Computed properties of AgCd2GaSe4 (I-42m)

This crystal was built from AgCd2GaS4 (I-42m) by replacing S by Se.

Method
r2SCAN: meta-GGA DFT (our DFT code), gave the structure
HSE06: hybrid DFT (VASP), at the r2SCAN geometry
PBEsol: plane-wave DFT (our DFT code), relaxed for itself
MACE-MPA-0: machine-learned potential, relaxed for itself

Computing times, on virtual CPUs of a shared AMD EPYC server
Method | k-points | One run
r2SCAN (our DFT code) | 6×6×6 | 1.9 min on 1 CPU
PBEsol (our DFT code) | 6×6×6 | 73 s on 1 CPU
r2SCAN+D3(BJ)-ATM (our DFT code) | 6×6×6 | 72 s on 1 CPU
HISS (our DFT code) | 3×3×3 | 1.8 min on 1 CPU
HSE06 (VASP) | 3×3×3 | not given
MACE-MPA-0 | n/a | under 1 s on 1 CPU
One run is the wall time to compute the 8-atom cell from scratch, at fixed geometry with those k-points, plus any analysis of its bands, orbitals and charges, which differs between methods.

Structure
The crystal is tetragonal (I-42m). Its primitive cell in fractional coordinates:
a, b, c = 7.224, 7.224, 7.224 Å; α, β, γ = 130.21°, 130.21°, 73.08°
Se 0.1502 0.6157 0
Se 0.3843 0.3843 0.5344
Se 0.6157 0.1502 0
Se 0.8498 0.8498 0.4656
Ga 0.5 0.5 0
Ag 0 0 0
Cd 0.25 0.75 0.5
Cd 0.75 0.25 0.5

Cd has 4 Se at 2.65 Å; Ga has 4 Se at 2.42 Å; Ag has 4 Se at 2.67 Å.

Stability
At 0 K, r2SCAN finds no imaginary vibration at the zone centre.

Properties
Property | Method and value
Band gap (eV) | r2SCAN gives 0.89, HSE06 gives 1.43, PBEsol gives 0.32
Formation energy (eV/atom) | r2SCAN gives −0.651, PBEsol gives −0.488, MACE-MPA-0 gives −0.554
Volume per atom (Å³) | r2SCAN gives 26.84, PBEsol gives 26.17, MACE-MPA-0 gives 28.02
Bulk modulus (GPa) | PBEsol gives 56, MACE-MPA-0 gives 42
Harmonic-mean electron mass (m_e) | r2SCAN gives 0.095, PBEsol gives 0.045
Harmonic-mean hole mass (m_e) | r2SCAN gives 0.28, PBEsol gives 0.12
Shear modulus (GPa) | PBEsol gives 17, MACE-MPA-0 gives 14

In r2SCAN the gap is direct; the valence edge is mainly Se p; the conduction edge is mainly Cd s and Se s. The hybrid HISS in our DFT code disagrees on the band gap, giving 1.81 eV.